Relaxed structures: NiCu2Zn

A uniaxial stress strained NiCu2Zn along [001]. Positive strain is tensile. The atoms and the rest of the lattice relaxed, so that the only stress is the imposed one.

NiCu2Zn (P4/mmm), -3% uniaxial strain along [001], relaxed in PBE:
{"group": "P4/mmm", "cell": {"a": 3.645, "c": 3.595}, "sites": [["Cu", "2e", 0, 0.5, 0.5], ["Ni", "1a", 0, 0, 0], ["Zn", "1c", 0.5, 0.5, 0]]}

NiCu2Zn (P4/mmm), -1.5% uniaxial strain along [001], relaxed in PBE:
{"group": "P4/mmm", "cell": {"a": 3.622, "c": 3.651}, "sites": [["Cu", "2e", 0, 0.5, 0.5], ["Ni", "1a", 0, 0, 0], ["Zn", "1c", 0.5, 0.5, 0]]}

NiCu2Zn (P4/mmm), +1.5% uniaxial strain along [001], relaxed in PBE:
{"group": "P4/mmm", "cell": {"a": 3.582, "c": 3.762}, "sites": [["Cu", "2e", 0, 0.5, 0.5], ["Ni", "1a", 0, 0, 0], ["Zn", "1c", 0.5, 0.5, 0]]}

NiCu2Zn (P4/mmm), +3% uniaxial strain along [001], relaxed in PBE:
{"group": "P4/mmm", "cell": {"a": 3.565, "c": 3.818}, "sites": [["Cu", "2e", 0, 0.5, 0.5], ["Ni", "1a", 0, 0, 0], ["Zn", "1c", 0.5, 0.5, 0]]}

NiCu2Zn (P4/mmm), +3% uniaxial strain along [001], other dimensions held, relaxed in PBE:
{"group": "P4/mmm", "cell": {"a": 3.601, "c": 3.818}, "sites": [["Cu", "2e", 0, 0.5, 0.5], ["Ni", "1a", 0, 0, 0], ["Zn", "1c", 0.5, 0.5, 0]]}
